Relaxed structures: Mg4GaSn

In Mg4GaSn, every Ga atom was replaced by Al, Si or Zn. Each began in the structure of Mg4GaSn, and the atoms and the lattice relaxed within its symmetry.

Mg4GaSn (P4/mmm), relaxed in rVV10 (VASP):
{"group": "P4/mmm", "cell": {"a": 4.703, "c": 6.755}, "sites": [["Ga", "1a", 0, 0, 0], ["Mg", "4i", 0, 0.5, 0.235], ["Sn", "1d", 0.5, 0.5, 0.5]]}

Mg4GaSn (P4/mmm), relaxed in r2SCAN+SOC (VASP):
{"group": "P4/mmm", "cell": {"a": 4.65, "c": 6.671}, "sites": [["Ga", "1a", 0, 0, 0], ["Mg", "4i", 0, 0.5, 0.2359], ["Sn", "1d", 0.5, 0.5, 0.5]]}

Mg4GaSn (P4/mmm), relaxed in rMS-RPBEl (VASP):
{"group": "P4/mmm", "cell": {"a": 4.703, "c": 6.756}, "sites": [["Ga", "1a", 0, 0, 0], ["Mg", "4i", 0, 0.5, 0.2371], ["Sn", "1d", 0.5, 0.5, 0.5]]}

Mg4GaSn (P4/mmm), relaxed in HSE06 (our DFT code):
{"group": "P4/mmm", "cell": {"a": 4.667, "c": 6.706}, "sites": [["Ga", "1a", 0, 0, 0], ["Mg", "4i", 0, 0.5, 0.238], ["Sn", "1d", 0.5, 0.5, 0.5]]}

Mg4GaSn (P4/mmm), relaxed in LDA (CP2K):
{"group": "P4/mmm", "cell": {"a": 4.621, "c": 6.613}, "sites": [["Ga", "1a", 0, 0, 0], ["Mg", "4i", 0, 0.5, 0.2383], ["Sn", "1d", 0.5, 0.5, 0.5]]}

Mg4AlSn (P4/mmm), relaxed in rVV10 (VASP):
{"group": "P4/mmm", "cell": {"a": 4.751, "c": 6.801}, "sites": [["Al", "1a", 0, 0, 0], ["Mg", "4i", 0, 0.5, 0.2387], ["Sn", "1d", 0.5, 0.5, 0.5]]}

Mg4AlSn (P4/mmm), relaxed in r2SCAN+SOC (VASP):
{"group": "P4/mmm", "cell": {"a": 4.714, "c": 6.75}, "sites": [["Al", "1a", 0, 0, 0], ["Mg", "4i", 0, 0.5, 0.2418], ["Sn", "1d", 0.5, 0.5, 0.5]]}

Mg4AlSn (P4/mmm), relaxed in rMS-RPBEl (VASP):
{"group": "P4/mmm", "cell": {"a": 4.763, "c": 6.827}, "sites": [["Al", "1a", 0, 0, 0], ["Mg", "4i", 0, 0.5, 0.2424], ["Sn", "1d", 0.5, 0.5, 0.5]]}

Mg4AlSn (P4/mmm), relaxed in HSE06 (our DFT code):
{"group": "P4/mmm", "cell": {"a": 4.715, "c": 6.786}, "sites": [["Al", "1a", 0, 0, 0], ["Mg", "4i", 0, 0.5, 0.2432], ["Sn", "1d", 0.5, 0.5, 0.5]]}

Mg4AlSn (P4/mmm), relaxed in LDA (CP2K):
{"group": "P4/mmm", "cell": {"a": 4.678, "c": 6.683}, "sites": [["Al", "1a", 0, 0, 0], ["Mg", "4i", 0, 0.5, 0.2431], ["Sn", "1d", 0.5, 0.5, 0.5]]}

Mg4SiSn (P4/mmm), relaxed in r2SCAN (our DFT code):
{"group": "P4/mmm", "cell": {"a": 4.623, "c": 6.58}, "sites": [["Mg", "4i", 0, 0.5, 0.2392], ["Si", "1a", 0, 0, 0], ["Sn", "1d", 0.5, 0.5, 0.5]]}

Mg4SiSn (P4/mmm), relaxed in rVV10 (VASP):
{"group": "P4/mmm", "cell": {"a": 4.656, "c": 6.649}, "sites": [["Mg", "4i", 0, 0.5, 0.2373], ["Si", "1a", 0, 0, 0], ["Sn", "1d", 0.5, 0.5, 0.5]]}

Mg4SiSn (P4/mmm), relaxed in r2SCAN+SOC (VASP):
{"group": "P4/mmm", "cell": {"a": 4.621, "c": 6.581}, "sites": [["Mg", "4i", 0, 0.5, 0.2387], ["Si", "1a", 0, 0, 0], ["Sn", "1d", 0.5, 0.5, 0.5]]}

Mg4SiSn (P4/mmm), relaxed in rMS-RPBEl (VASP):
{"group": "P4/mmm", "cell": {"a": 4.662, "c": 6.646}, "sites": [["Mg", "4i", 0, 0.5, 0.2389], ["Si", "1a", 0, 0, 0], ["Sn", "1d", 0.5, 0.5, 0.5]]}

Mg4SiSn (P4/mmm), relaxed in HSE06 (our DFT code):
{"group": "P4/mmm", "cell": {"a": 4.625, "c": 6.584}, "sites": [["Mg", "4i", 0, 0.5, 0.239], ["Si", "1a", 0, 0, 0], ["Sn", "1d", 0.5, 0.5, 0.5]]}

Mg4ZnSn (P4/mmm), relaxed in PBEsol (our DFT code):
{"group": "P4/mmm", "cell": {"a": 4.612, "c": 6.699}, "sites": [["Mg", "4i", 0, 0.5, 0.2367], ["Sn", "1d", 0.5, 0.5, 0.5], ["Zn", "1a", 0, 0, 0]]}

Mg4ZnSn (P4/mmm), relaxed in rVV10 (VASP):
{"group": "P4/mmm", "cell": {"a": 4.677, "c": 6.787}, "sites": [["Mg", "4i", 0, 0.5, 0.2349], ["Sn", "1d", 0.5, 0.5, 0.5], ["Zn", "1a", 0, 0, 0]]}

Mg4ZnSn (P4/mmm), relaxed in r2SCAN+SOC (VASP):
{"group": "P4/mmm", "cell": {"a": 4.625, "c": 6.716}, "sites": [["Mg", "4i", 0, 0.5, 0.2367], ["Sn", "1d", 0.5, 0.5, 0.5], ["Zn", "1a", 0, 0, 0]]}

Mg4ZnSn (P4/mmm), relaxed in rMS-RPBEl (VASP):
{"group": "P4/mmm", "cell": {"a": 4.686, "c": 6.779}, "sites": [["Mg", "4i", 0, 0.5, 0.2377], ["Sn", "1d", 0.5, 0.5, 0.5], ["Zn", "1a", 0, 0, 0]]}

Mg4ZnSn (P4/mmm), relaxed in HSE06 (our DFT code):
{"group": "P4/mmm", "cell": {"a": 4.653, "c": 6.764}, "sites": [["Mg", "4i", 0, 0.5, 0.2397], ["Sn", "1d", 0.5, 0.5, 0.5], ["Zn", "1a", 0, 0, 0]]}

Mg4ZnSn (P4/mmm), relaxed in LDA (CP2K):
{"group": "P4/mmm", "cell": {"a": 4.594, "c": 6.64}, "sites": [["Mg", "4i", 0, 0.5, 0.2382], ["Sn", "1d", 0.5, 0.5, 0.5], ["Zn", "1a", 0, 0, 0]]}
